Relaxed structures: SnPt2Se6

One point defect at a time was put into SnPt2Se6: Sn vacancy; Se-on-Sn antisite. The perfect cell has 36 atoms. Its lattice was held, and the atoms relaxed.

A neutral Sn vacancy in SnPt2Se6 (P-3m1), 36-atom cell, relaxed in PBE+D3(BJ) (VASP):
{"group": "P-3m1", "cell": {"a": 7.591, "c": 15.609}, "sites": [["Pt", "2c", 0, 0, 0.162], ["Pt", "6i", 0.0002, 0.5001, 0.1641], ["Se", "2d", "1/3", "2/3", 0.2519], ["Se", "2d", "1/3", "2/3", 0.6044], ["Se", "2d", "1/3", "2/3", 0.9189], ["Se", "6i", 0.1614, 0.3228, 0.3998], ["Se", "6i", 0.1659, 0.3319, 0.7551], ["Se", "6i", 0.1683, 0.3366, 0.0825], ["Sn", "3f", 0, 0.5, 0.5]]}

A neutral Se-on-Sn antisite in SnPt2Se6 (P-3m1), 36-atom cell, relaxed in PBE+D3(BJ) (VASP):
{"group": "P-3m1", "cell": {"a": 7.591, "c": 15.609}, "sites": [["Pt", "2c", 0, 0, 0.1535], ["Pt", "6i", 0.0001, 0.5, 0.8459], ["Se", "1b", 0, 0, 0.5], ["Se", "2d", "1/3", "2/3", 0.2368], ["Se", "2d", "1/3", "2/3", 0.6033], ["Se", "2d", "1/3", "2/3", 0.9265], ["Se", "6i", 0.1639, 0.3278, 0.3971], ["Se", "6i", 0.1665, 0.3329, 0.7645], ["Se", "6i", 0.1669, 0.3338, 0.0731], ["Sn", "3f", 0, 0.5, 0.5]]}
